Trigonal Co2CrGaO6 from first principles

This crystal was modelled from V2CrGaO6 (R3) by replacing V by Co.

Method
Structure relaxed by PBEsol in the program VASP. Also run on that structure: the hybrid HSE06 (VASP). Relaxed separately: the machine-learned potential PET-OMat-S.

Computing times, on virtual CPUs of a shared Intel Xeon server
Method | k-points | One run
PBEsol (VASP) | 7×7×7 | 4 min on 4 CPUs
HSE12s (VASP) | 4×4×4 | 48 min on 16 CPUs
HSE06 (VASP) | 6×6×6 | 48 min on 16 CPUs
PET-OMat-S | n/a | under 1 s on 1 CPU
One run is the wall time to compute the 10-atom cell from scratch, at fixed geometry with those k-points, plus any analysis of its bands, orbitals and charges, which differs between methods. HSE06 (VASP) takes its exact exchange from every second k-point along each axis.

Optical values are for the mean permittivity over polarisations, from direct transitions, broadened by 0.1 eV or more, and lack excitons, local fields and phonons. They have a k-mesh of their own (10×10×10), which can leave them a few per cent off. For HSE06 they come from the transitions of PBEsol, all moved by the difference between the direct gaps, which can jump by a few tenths of an eV where that gap changes its k-point or its bands. The onset of absorption is not the band gap. In tests on known crystals, it was typically 23% too low in PBEsol and 8% too low in r2SCAN, but 9% too high with the hybrid HSE06. Where d or f shells are partly filled, semilocal DFT can put their empty levels several eV too low, or make an insulator a metal, and the spectrum is then far off. In tests on transparent crystals, the index at 589 nm was typically 11% too high in PBEsol and 6% too high in r2SCAN, and 3 or 4% off with the hybrid HSE06. Bulk Co2CrGaO6 was computed with one antiparallel order, which can lower its symmetry. At its relaxed geometry under PBEsol, the parallel order ends within 15 meV per magnetic atom, so the true order is left open.

Structure
{"space_group": "R3 (No. 146, hexagonal axes)", "abc_angstrom": [4.857, 4.857, 13.163], "angles": [90, 90, 120], "sites": [["O", "9b", 0.0259, 0.3708, 0.0589], ["O", "9b", 0.3584, 0.3276, 0.2252], ["Co", "3a", 0, 0, 0.293], ["Co", "3a", 0, 0, 0.7969], ["Cr", "3a", 0, 0, 0.4914], ["Ga", "3a", 0, 0, 0.999]]}

Stability
At 0 K, PET-OMat-S finds no imaginary vibration in a supercell of 80 atoms.

Properties
Property | PBEsol | HSE06 | PET-OMat-S
Band gap (eV) | 0.30 | 2.83 | n/a
Formation energy (eV/atom) | −1.546 | n/a | n/a
Spin moment per atom (μB) | 0.30 | 0.30 | n/a
Volume per atom (Å³) | 8.96 | n/a | 9.38
Onset of strong absorption (10 per μm), in eV | 0.67 | 2.95 | n/a
Reflectance at 589 nm (%) | 40.8 | 30.0 | n/a

In PBEsol the valence edge is mainly Cr d and Co d; the conduction edge is mainly Co d. The hybrid HSE12s in the program VASP disagrees on the band gap, giving 3.84 eV. PBEsol+DMFT in the program w2dynamics has no result, as its self-consistent loop didn't settle.